Relaxed structures: HfWO5

The Hf and W atoms of HfWO5 were arranged in different patterns on the sites that they share. All patterns used one cell of 14 atoms with 4 of these sites, and the atoms and the lattice relaxed.

HfWO5 (C2/m), Cm order with 71% unlike pairs, relaxed in PBEsol (VASP):
{"group": "C2/m", "cell": {"a": 7.711, "b": 7.798, "c": 6.831, "beta": 106.97}, "sites": [["Hf", "4i", 0.0722, 0, 0.7918], ["O", "2c", 0, 0, 0.5], ["O", "2d", 0, 0.5, 0.5], ["O", "4i", 0.149, 0.5, 0.1225], ["O", "4i", 0.1715, 0, 0.1353], ["O", "8j", 0.0657, 0.2631, 0.7961], ["W", "4i", 0.0721, 0.5, 0.7918]]}
